Relaxed structures: YCu2Bi2Te2O4

One point defect at a time was put into YCu2Bi2Te2O4: Cu-on-Te antisite; Bi vacancy. The perfect cell has 33 atoms. Its lattice was held, and the atoms relaxed.

YCu2Bi2Te2O4 (I4/mmm), relaxed in r2SCAN+D3(BJ):
{"group": "I4/mmm", "cell": {"a": 3.89, "c": 26.12}, "sites": [["Bi", "4e", 0, 0, 0.4057], ["Cu", "4d", 0, 0.5, 0.25], ["O", "8g", 0, 0.5, 0.0524], ["Te", "4e", 0, 0, 0.1846], ["Y", "2a", 0, 0, 0]]}

YCu2Bi2Te2O4 (I4/mmm), relaxed in rVV10:
{"group": "I4/mmm", "cell": {"a": 3.958, "c": 26.685}, "sites": [["Bi", "4e", 0, 0, 0.4066], ["Cu", "4d", 0, 0.5, 0.25], ["O", "8g", 0, 0.5, 0.0516], ["Te", "4e", 0, 0, 0.1841], ["Y", "2a", 0, 0, 0]]}

A neutral Cu-on-Te antisite in YCu2Bi2Te2O4 (I4/mmm), 33-atom cell, relaxed in r2SCAN+D3(BJ):
{"group": "Fmm2", "cell": {"a": 5.502, "b": 16.505, "c": 26.12}, "sites": [["Bi", "4a", 0, 0, 0.4051], ["Bi", "4a", 0, 0, 0.5946], ["Bi", "8c", 0, 0.1667, 0.0945], ["Bi", "8c", 0, 0.1672, 0.9045], ["Cu", "4a", 0, 0, 0.8088], ["Cu", "8b", 0.25, 0.25, 0.2525], ["Cu", "16e", 0.2423, 0.0808, 0.751], ["O", "8b", 0.25, 0.25, 0.0519], ["O", "8b", 0.25, 0.25, 0.4467], ["O", "16e", 0.249, 0.083, 0.947], ["O", "16e", 0.2495, 0.0832, 0.5523], ["Te", "4a", 0, 0, 0.1855], ["Te", "8c", 0, 0.1596, 0.317], ["Te", "8c", 0, 0.1673, 0.6858], ["Y", "4a", 0, 0, 0.9999], ["Y", "8c", 0, 0.1664, 0.4998]]}

A neutral Cu-on-Te antisite in YCu2Bi2Te2O4 (I4/mmm), 33-atom cell, relaxed in rVV10:
{"group": "Fmm2", "cell": {"a": 5.597, "b": 16.792, "c": 26.685}, "sites": [["Bi", "4a", 0, 0, 0.4065], ["Bi", "4a", 0, 0, 0.5945], ["Bi", "8c", 0, 0.1667, 0.9065], ["Bi", "8c", 0, 0.167, 0.0948], ["Cu", "4a", 0, 0, 0.1904], ["Cu", "8b", 0.25, 0.25, 0.2475], ["Cu", "16e", 0.2427, 0.0812, 0.2486], ["O", "8b", 0.25, 0.25, 0.0525], ["O", "8b", 0.25, 0.25, 0.4489], ["O", "16e", 0.2492, 0.083, 0.0524], ["O", "16e", 0.2496, 0.0833, 0.4487], ["Te", "4a", 0, 0, 0.8146], ["Te", "8c", 0, 0.1602, 0.6823], ["Te", "8c", 0, 0.1672, 0.3147], ["Y", "4a", 0, 0, 0.0004], ["Y", "8c", 0, 0.1665, 0.5004]]}

A neutral Bi vacancy in YCu2Bi2Te2O4 (I4/mmm), 33-atom cell, relaxed in r2SCAN+D3(BJ):
{"group": "Fmm2", "cell": {"a": 5.502, "b": 16.505, "c": 26.12}, "sites": [["Bi", "4a", 0, 0, 0.4079], ["Bi", "8c", 0, 0.1623, 0.0922], ["Bi", "8c", 0, 0.1674, 0.9104], ["Cu", "8b", 0.25, 0.25, 0.2467], ["Cu", "16e", 0.2479, 0.0823, 0.2481], ["O", "8b", 0.25, 0.25, 0.0548], ["O", "8b", 0.25, 0.25, 0.4498], ["O", "16e", 0.2376, 0.0886, 0.0509], ["O", "16e", 0.2482, 0.0828, 0.4472], ["Te", "4a", 0, 0, 0.1822], ["Te", "4a", 0, 0, 0.8133], ["Te", "8c", 0, 0.1642, 0.683], ["Te", "8c", 0, 0.1683, 0.3124], ["Y", "4a", 0, 0, 0.0076], ["Y", "8c", 0, 0.1617, 0.5061]]}

A neutral Bi vacancy in YCu2Bi2Te2O4 (I4/mmm), 33-atom cell, relaxed in rVV10:
{"group": "Fmm2", "cell": {"a": 5.597, "b": 16.792, "c": 26.685}, "sites": [["Bi", "4a", 0, 0, 0.5916], ["Bi", "8c", 0, 0.1622, 0.9082], ["Bi", "8c", 0, 0.1675, 0.0892], ["Cu", "8b", 0.25, 0.25, 0.2534], ["Cu", "16e", 0.2479, 0.0823, 0.7516], ["O", "8b", 0.25, 0.25, 0.0495], ["O", "8b", 0.25, 0.25, 0.4461], ["O", "16e", 0.2381, 0.0881, 0.95], ["O", "16e", 0.2482, 0.0828, 0.5521], ["Te", "4a", 0, 0, 0.186], ["Te", "4a", 0, 0, 0.8178], ["Te", "8c", 0, 0.1636, 0.3172], ["Te", "8c", 0, 0.1683, 0.687], ["Y", "4a", 0, 0, 0.9931], ["Y", "8c", 0, 0.162, 0.4942]]}
